Crystal record: Pd4SnPbGe2 (Cc)

Pd4SnPbGe2 was built from Pd2SnGe (Pmn21; itself made from PdSn by substitution) by replacing 50% of the Sn by Pb in an ordered pattern.

VASP relaxed the cell in LDA, with PBE PAW potentials (Ge_d, Pd, Sn_d, Pb_d), a 500 eV cutoff, Gaussian smearing of 0.1 eV. A copy was also relaxed with the machine-learned potential PET-OMAD-S.

Computing times, on virtual CPUs of a shared server
Method | k-points | One run
LDA (VASP) | 5×5×5 | 2.9 min on 6 CPUs
r2SCAN (VASP) | 5×5×5 | 4.1 min on 8 CPUs
PET-OMAD-S | n/a | under 1 s on 1 CPU
One run is the wall time to compute the 16-atom cell from scratch, at fixed geometry with those k-points, plus any analysis of its bands, orbitals and charges, which differs between methods.

The density of states is a broadened average over interpolated bands, and can be 20% or more from the value at the Fermi level itself.

The crystal is monoclinic (Cc). Its primitive cell in POSCAR format:
Pd4SnPbGe2
1.0
-3.5468 6.2676 0.0001
-3.5468 -6.2676 0.0001
3.5466 0 6.2631
Ge Pd Sn Pb
4 8 2 2
Direct
0.3158 0.764 0.5797
0.8275 0.254 0.5813
0.254 0.8275 0.0813
0.764 0.3158 0.0797
0.7618 0.0277 0.8102
0.2753 0.5557 0.8126
0.2086 0.5043 0.1895
0.6907 0.974 0.1874
0.5043 0.2086 0.6895
0.974 0.6907 0.6874
0.0277 0.7618 0.3102
0.5557 0.2753 0.3126
0.6814 0.7317 0.4221
0.7317 0.6814 0.9221
0.189 0.2386 0.4172
0.2386 0.189 0.9172

At 0 K, PET-OMAD-S finds no imaginary vibration at the zone centre.

Property | Method and value
Formation energy (eV/atom) | LDA gives −0.461, PET-OMAD-S gives −0.466
Volume per atom (Å³) | LDA gives 17.40, PET-OMAD-S gives 17.77
Bulk modulus (GPa) | PET-OMAD-S gives 116
Density of states within 0.4 eV of E_F (states/eV per atom) | LDA gives 0.29

It has no band gap in LDA. Local-orbital PBE in the program SIESTA disagrees on the volume per atom, giving 19.05 Å³.